Relaxed structures: Nb4Rh

In Nb4Rh, every Nb atom was replaced by Ti, Mo or W. Each began in the structure of Nb4Rh, and the atoms and the lattice relaxed within its symmetry.

Nb4Rh (R-3m), relaxed in optB86b-vdW (VASP):
{"group": "R-3m", "cell": {"a": 4.612, "c": 13.916}, "sites": [["Nb", "6c", 0, 0, 0.1981], ["Nb", "6c", 0, 0, 0.3996], ["Rh", "3a", 0, 0, 0]]}

Nb4Rh (R-3m), relaxed in r2SCAN+SOC (our DFT code):
{"group": "R-3m", "cell": {"a": 4.609, "c": 13.91}, "sites": [["Nb", "6c", 0, 0, 0.1978], ["Nb", "6c", 0, 0, 0.3998], ["Rh", "3a", 0, 0, 0]]}

Ti4Rh (R-3m), relaxed in PBEsol (our DFT code):
{"group": "R-3m", "cell": {"a": 4.418, "c": 13.692}, "sites": [["Rh", "3a", 0, 0, 0], ["Ti", "6c", 0, 0, 0.1864], ["Ti", "6c", 0, 0, 0.3991]]}

Ti4Rh (R-3m), relaxed in optB86b-vdW (VASP):
{"group": "R-3m", "cell": {"a": 4.438, "c": 13.753}, "sites": [["Rh", "3a", 0, 0, 0], ["Ti", "6c", 0, 0, 0.1864], ["Ti", "6c", 0, 0, 0.3992]]}

Ti4Rh (R-3m), relaxed in r2SCAN+SOC (our DFT code):
{"group": "R-3m", "cell": {"a": 4.464, "c": 13.82}, "sites": [["Rh", "3a", 0, 0, 0], ["Ti", "6c", 0, 0, 0.1849], ["Ti", "6c", 0, 0, 0.3994]]}

Mo4Rh (R-3m), relaxed in PBEsol (our DFT code):
{"group": "R-3m", "cell": {"a": 4.418, "c": 13.368}, "sites": [["Mo", "6c", 0, 0, 0.2075], ["Mo", "6c", 0, 0, 0.4079], ["Rh", "3a", 0, 0, 0]]}

Mo4Rh (R-3m), relaxed in optB86b-vdW (VASP):
{"group": "R-3m", "cell": {"a": 4.439, "c": 13.444}, "sites": [["Mo", "6c", 0, 0, 0.2076], ["Mo", "6c", 0, 0, 0.4079], ["Rh", "3a", 0, 0, 0]]}

Mo4Rh (R-3m), relaxed in r2SCAN+SOC (our DFT code):
{"group": "R-3m", "cell": {"a": 4.443, "c": 13.474}, "sites": [["Mo", "6c", 0, 0, 0.2075], ["Mo", "6c", 0, 0, 0.408], ["Rh", "3a", 0, 0, 0]]}

W4Rh (R-3m), relaxed in PBEsol (our DFT code):
{"group": "R-3m", "cell": {"a": 4.451, "c": 13.461}, "sites": [["Rh", "3a", 0, 0, 0], ["W", "6c", 0, 0, 0.2051], ["W", "6c", 0, 0, 0.4049]]}

W4Rh (R-3m), relaxed in optB86b-vdW (VASP):
{"group": "R-3m", "cell": {"a": 4.466, "c": 13.506}, "sites": [["Rh", "3a", 0, 0, 0], ["W", "6c", 0, 0, 0.2055], ["W", "6c", 0, 0, 0.4053]]}

W4Rh (R-3m), relaxed in r2SCAN+SOC (our DFT code):
{"group": "R-3m", "cell": {"a": 4.47, "c": 13.541}, "sites": [["Rh", "3a", 0, 0, 0], ["W", "6c", 0, 0, 0.205], ["W", "6c", 0, 0, 0.4047]]}

W4Rh (R-3m), held on the lattice of Nb4Rh, relaxed in r2SCAN (our DFT code):
{"group": "R-3m", "cell": {"a": 4.608, "c": 13.907}, "sites": [["Rh", "3a", 0, 0, 0], ["W", "6c", 0, 0, 0.2056], ["W", "6c", 0, 0, 0.4059]]}

W4Rh (R-3m), held on the lattice of Nb4Rh, relaxed in PBEsol (our DFT code):
{"group": "R-3m", "cell": {"a": 4.572, "c": 13.792}, "sites": [["Rh", "3a", 0, 0, 0], ["W", "6c", 0, 0, 0.2055], ["W", "6c", 0, 0, 0.4058]]}

W4Rh (R-3m), held on the lattice of Nb4Rh, relaxed in optB86b-vdW (VASP):
{"group": "R-3m", "cell": {"a": 4.612, "c": 13.915}, "sites": [["Rh", "3a", 0, 0, 0], ["W", "6c", 0, 0, 0.206], ["W", "6c", 0, 0, 0.4067]]}

W4Rh (R-3m), held on the lattice of Nb4Rh, relaxed in r2SCAN+SOC (our DFT code):
{"group": "R-3m", "cell": {"a": 4.609, "c": 13.909}, "sites": [["Rh", "3a", 0, 0, 0], ["W", "6c", 0, 0, 0.2054], ["W", "6c", 0, 0, 0.4056]]}
